Relaxed structures: SnGe2Si5

In SnGe2Si5, one Si atom in 30 (site 4 of 10) was replaced by P or Co. All runs used one cell of 48 atoms, in which the atoms and the lattice relaxed.

SnGe2Si5 (P3m1), relaxed in r2SCAN+rVV10:
{"group": "P3m1", "cell": {"a": 3.953, "c": 26.288}, "sites": [["Ge", "1b", "1/3", "2/3", 0.5183], ["Ge", "1c", "2/3", "1/3", 0.2238], ["Ge", "1c", "2/3", "1/3", 0.3938], ["Ge", "1c", "2/3", "1/3", 0.4862], ["Si", "1b", "1/3", "2/3", 0.013], ["Si", "1b", "1/3", "2/3", 0.1034], ["Si", "1b", "1/3", "2/3", 0.2538], ["Si", "1b", "1/3", "2/3", 0.6092], ["Si", "1b", "1/3", "2/3", 0.7751], ["Si", "1b", "1/3", "2/3", 0.8656], ["Si", "1c", "2/3", "1/3", 0.1317], ["Si", "1c", "2/3", "1/3", 0.747], ["Si", "1c", "2/3", "1/3", 0.8941], ["Si", "1c", "2/3", "1/3", 0.9845], ["Sn", "1b", "1/3", "2/3", 0.3522], ["Sn", "1c", "2/3", "1/3", 0.6483]]}

SnGe2Si5 (P3m1), relaxed in HSE06:
{"group": "P3m1", "cell": {"a": 3.965, "c": 26.316}, "sites": [["Ge", "1b", "1/3", "2/3", 0.5184], ["Ge", "1c", "2/3", "1/3", 0.2237], ["Ge", "1c", "2/3", "1/3", 0.3935], ["Ge", "1c", "2/3", "1/3", 0.4864], ["Si", "1b", "1/3", "2/3", 0.0129], ["Si", "1b", "1/3", "2/3", 0.1032], ["Si", "1b", "1/3", "2/3", 0.2538], ["Si", "1b", "1/3", "2/3", 0.6097], ["Si", "1b", "1/3", "2/3", 0.7752], ["Si", "1b", "1/3", "2/3", 0.8656], ["Si", "1c", "2/3", "1/3", 0.1315], ["Si", "1c", "2/3", "1/3", 0.7471], ["Si", "1c", "2/3", "1/3", 0.8941], ["Si", "1c", "2/3", "1/3", 0.9844], ["Sn", "1b", "1/3", "2/3", 0.3523], ["Sn", "1c", "2/3", "1/3", 0.6483]]}

P substituting for Si (site 4 of 10) in SnGe2Si5 (P3m1), 1 in 30, relaxed in r2SCAN:
{"group": "P31m", "cell": {"a": 6.871, "c": 26.229}, "sites": [["Ge", "1a", 0, 0, 0.4816], ["Ge", "2b", "1/3", "2/3", 0.4805], ["Ge", "3c", 0, 0.6659, 0.513], ["Ge", "3c", 0, 0.6662, 0.606], ["Ge", "3c", 0, 0.6666, 0.7766], ["P", "1a", 0, 0, 0.2248], ["Si", "1a", 0, 0, 0.1355], ["Si", "1a", 0, 0, 0.3904], ["Si", "1a", 0, 0, 0.7464], ["Si", "1a", 0, 0, 0.8973], ["Si", "1a", 0, 0, 0.9879], ["Si", "2b", "1/3", "2/3", 0.1343], ["Si", "2b", "1/3", "2/3", 0.2238], ["Si", "2b", "1/3", "2/3", 0.3889], ["Si", "2b", "1/3", "2/3", 0.7465], ["Si", "2b", "1/3", "2/3", 0.8977], ["Si", "2b", "1/3", "2/3", 0.9885], ["Si", "3c", 0, 0.6664, 0.1076], ["Si", "3c", 0, 0.6665, 0.8691], ["Si", "3c", 0, 0.6665, 0.2514], ["Si", "3c", 0, 0.6681, 0.0169], ["Sn", "1a", 0, 0, 0.6473], ["Sn", "2b", "1/3", "2/3", 0.6476], ["Sn", "3c", 0, 0.669, 0.3505]]}

P substituting for Si (site 4 of 10) in SnGe2Si5 (P3m1), 1 in 30, relaxed in PBEsol:
{"group": "P31m", "cell": {"a": 6.854, "c": 26.147}, "sites": [["Ge", "1a", 0, 0, 0.4812], ["Ge", "2b", "1/3", "2/3", 0.4798], ["Ge", "3c", 0, 0.3334, 0.7775], ["Ge", "3c", 0, 0.3339, 0.6059], ["Ge", "3c", 0, 0.3344, 0.5128], ["P", "1a", 0, 0, 0.2243], ["Si", "1a", 0, 0, 0.1351], ["Si", "1a", 0, 0, 0.39], ["Si", "1a", 0, 0, 0.7475], ["Si", "1a", 0, 0, 0.8976], ["Si", "1a", 0, 0, 0.9882], ["Si", "2b", "1/3", "2/3", 0.1337], ["Si", "2b", "1/3", "2/3", 0.2233], ["Si", "2b", "1/3", "2/3", 0.3881], ["Si", "2b", "1/3", "2/3", 0.7476], ["Si", "2b", "1/3", "2/3", 0.8981], ["Si", "2b", "1/3", "2/3", 0.989], ["Si", "3c", 0, 0.3318, 0.0168], ["Si", "3c", 0, 0.3325, 0.2503], ["Si", "3c", 0, 0.3334, 0.1076], ["Si", "3c", 0, 0.3336, 0.8701], ["Sn", "1a", 0, 0, 0.6484], ["Sn", "2b", "1/3", "2/3", 0.6487], ["Sn", "3c", 0, 0.3307, 0.3493]]}

P substituting for Si (site 4 of 10) in SnGe2Si5 (P3m1), 1 in 30, relaxed in r2SCAN+rVV10:
{"group": "P31m", "cell": {"a": 6.852, "c": 26.169}, "sites": [["Ge", "1a", 0, 0, 0.4817], ["Ge", "2b", "1/3", "2/3", 0.4805], ["Ge", "3c", 0, 0.3334, 0.7765], ["Ge", "3c", 0, 0.3338, 0.6059], ["Ge", "3c", 0, 0.3342, 0.5131], ["P", "1a", 0, 0, 0.2249], ["Si", "1a", 0, 0, 0.1356], ["Si", "1a", 0, 0, 0.3906], ["Si", "1a", 0, 0, 0.7464], ["Si", "1a", 0, 0, 0.8972], ["Si", "1a", 0, 0, 0.9878], ["Si", "2b", "1/3", "2/3", 0.1344], ["Si", "2b", "1/3", "2/3", 0.2239], ["Si", "2b", "1/3", "2/3", 0.389], ["Si", "2b", "1/3", "2/3", 0.7464], ["Si", "2b", "1/3", "2/3", 0.8976], ["Si", "2b", "1/3", "2/3", 0.9885], ["Si", "3c", 0, 0.3319, 0.0168], ["Si", "3c", 0, 0.3331, 0.2515], ["Si", "3c", 0, 0.3335, 0.869], ["Si", "3c", 0, 0.3335, 0.1076], ["Sn", "1a", 0, 0, 0.6474], ["Sn", "2b", "1/3", "2/3", 0.6476], ["Sn", "3c", 0, 0.3309, 0.3504]]}

P substituting for Si (site 4 of 10) in SnGe2Si5 (P3m1), 1 in 30, relaxed in HSE06:
{"group": "P31m", "cell": {"a": 6.871, "c": 26.195}, "sites": [["Ge", "1a", 0, 0, 0.5185], ["Ge", "2b", "1/3", "2/3", 0.5197], ["Ge", "3c", 0, 0.6658, 0.4871], ["Ge", "3c", 0, 0.6662, 0.3938], ["Ge", "3c", 0, 0.6666, 0.2234], ["P", "1a", 0, 0, 0.7752], ["Si", "1a", 0, 0, 0.0119], ["Si", "1a", 0, 0, 0.1026], ["Si", "1a", 0, 0, 0.2536], ["Si", "1a", 0, 0, 0.6099], ["Si", "1a", 0, 0, 0.8644], ["Si", "2b", "1/3", "2/3", 0.0112], ["Si", "2b", "1/3", "2/3", 0.1021], ["Si", "2b", "1/3", "2/3", 0.2535], ["Si", "2b", "1/3", "2/3", 0.6116], ["Si", "2b", "1/3", "2/3", 0.7764], ["Si", "2b", "1/3", "2/3", 0.8658], ["Si", "3c", 0, 0.6664, 0.8923], ["Si", "3c", 0, 0.6665, 0.1307], ["Si", "3c", 0, 0.6669, 0.7487], ["Si", "3c", 0, 0.6682, 0.983], ["Sn", "1a", 0, 0, 0.3527], ["Sn", "2b", "1/3", "2/3", 0.3524], ["Sn", "3c", 0, 0.6691, 0.6497]]}

Co substituting for Si (site 4 of 10) in SnGe2Si5 (P3m1), 1 in 30, relaxed in r2SCAN:
{"group": "P31m", "cell": {"a": 6.85, "c": 26.239}, "sites": [["Co", "1a", 0, 0, 0.2293], ["Ge", "1a", 0, 0, 0.4805], ["Ge", "2b", "1/3", "2/3", 0.479], ["Ge", "3c", 0, 0.3334, 0.7769], ["Ge", "3c", 0, 0.3342, 0.605], ["Ge", "3c", 0, 0.3345, 0.5122], ["Si", "1a", 0, 0, 0.1444], ["Si", "1a", 0, 0, 0.39], ["Si", "1a", 0, 0, 0.7465], ["Si", "1a", 0, 0, 0.8978], ["Si", "1a", 0, 0, 0.9883], ["Si", "2b", "1/3", "2/3", 0.1356], ["Si", "2b", "1/3", "2/3", 0.2254], ["Si", "2b", "1/3", "2/3", 0.3876], ["Si", "2b", "1/3", "2/3", 0.7466], ["Si", "2b", "1/3", "2/3", 0.8984], ["Si", "2b", "1/3", "2/3", 0.9893], ["Si", "3c", 0, 0.3188, 0.248], ["Si", "3c", 0, 0.329, 0.1088], ["Si", "3c", 0, 0.3313, 0.018], ["Si", "3c", 0, 0.3336, 0.8694], ["Sn", "1a", 0, 0, 0.6473], ["Sn", "2b", "1/3", "2/3", 0.6478], ["Sn", "3c", 0, 0.3298, 0.3473]]}

Co substituting for Si (site 4 of 10) in SnGe2Si5 (P3m1), 1 in 30, relaxed in PBEsol:
{"group": "P31m", "cell": {"a": 6.831, "c": 26.158}, "sites": [["Co", "1a", 0, 0, 0.2301], ["Ge", "1a", 0, 0, 0.4801], ["Ge", "2b", "1/3", "2/3", 0.478], ["Ge", "3c", 0, 0.3334, 0.7775], ["Ge", "3c", 0, 0.3344, 0.6048], ["Ge", "3c", 0, 0.3349, 0.5117], ["Si", "1a", 0, 0, 0.1461], ["Si", "1a", 0, 0, 0.3894], ["Si", "1a", 0, 0, 0.747], ["Si", "1a", 0, 0, 0.8982], ["Si", "1a", 0, 0, 0.9887], ["Si", "2b", "1/3", "2/3", 0.1356], ["Si", "2b", "1/3", "2/3", 0.2255], ["Si", "2b", "1/3", "2/3", 0.3865], ["Si", "2b", "1/3", "2/3", 0.7472], ["Si", "2b", "1/3", "2/3", 0.8991], ["Si", "2b", "1/3", "2/3", 0.9901], ["Si", "3c", 0, 0.3166, 0.2461], ["Si", "3c", 0, 0.3274, 0.1094], ["Si", "3c", 0, 0.331, 0.0185], ["Si", "3c", 0, 0.3337, 0.8702], ["Sn", "1a", 0, 0, 0.6478], ["Sn", "2b", "1/3", "2/3", 0.6484], ["Sn", "3c", 0, 0.329, 0.3456]]}

Co substituting for Si (site 4 of 10) in SnGe2Si5 (P3m1), 1 in 30, relaxed in r2SCAN+rVV10:
{"group": "P31m", "cell": {"a": 6.831, "c": 26.184}, "sites": [["Co", "1a", 0, 0, 0.7704], ["Ge", "1a", 0, 0, 0.5193], ["Ge", "2b", "1/3", "2/3", 0.521], ["Ge", "3c", 0, 0.3334, 0.2232], ["Ge", "3c", 0, 0.3342, 0.3951], ["Ge", "3c", 0, 0.3346, 0.4878], ["Si", "1a", 0, 0, 0.0118], ["Si", "1a", 0, 0, 0.1023], ["Si", "1a", 0, 0, 0.2537], ["Si", "1a", 0, 0, 0.6098], ["Si", "1a", 0, 0, 0.8552], ["Si", "2b", "1/3", "2/3", 0.0107], ["Si", "2b", "1/3", "2/3", 0.1017], ["Si", "2b", "1/3", "2/3", 0.2535], ["Si", "2b", "1/3", "2/3", 0.6123], ["Si", "2b", "1/3", "2/3", 0.7745], ["Si", "2b", "1/3", "2/3", 0.8643], ["Si", "3c", 0, 0.3186, 0.752], ["Si", "3c", 0, 0.3286, 0.8911], ["Si", "3c", 0, 0.3313, 0.9819], ["Si", "3c", 0, 0.3336, 0.1307], ["Sn", "1a", 0, 0, 0.3527], ["Sn", "2b", "1/3", "2/3", 0.3522], ["Sn", "3c", 0, 0.3297, 0.6528]]}

Co substituting for Si (site 4 of 10) in SnGe2Si5 (P3m1), 1 in 30, relaxed in HSE06:
{"group": "P31m", "cell": {"a": 6.852, "c": 26.193}, "sites": [["Co", "1a", 0, 0, 0.7698], ["Ge", "1a", 0, 0, 0.5196], ["Ge", "2b", "1/3", "2/3", 0.5215], ["Ge", "3c", 0, 0.6653, 0.4881], ["Ge", "3c", 0, 0.6658, 0.395], ["Ge", "3c", 0, 0.6666, 0.2229], ["Si", "1a", 0, 0, 0.0115], ["Si", "1a", 0, 0, 0.1021], ["Si", "1a", 0, 0, 0.2534], ["Si", "1a", 0, 0, 0.6104], ["Si", "1a", 0, 0, 0.8547], ["Si", "2b", "1/3", "2/3", 0.0104], ["Si", "2b", "1/3", "2/3", 0.1014], ["Si", "2b", "1/3", "2/3", 0.2533], ["Si", "2b", "1/3", "2/3", 0.6132], ["Si", "2b", "1/3", "2/3", 0.775], ["Si", "2b", "1/3", "2/3", 0.8647], ["Si", "3c", 0, 0.6664, 0.1302], ["Si", "3c", 0, 0.6689, 0.9818], ["Si", "3c", 0, 0.6718, 0.891], ["Si", "3c", 0, 0.6806, 0.7523], ["Sn", "1a", 0, 0, 0.3526], ["Sn", "2b", "1/3", "2/3", 0.3521], ["Sn", "3c", 0, 0.6707, 0.653]]}
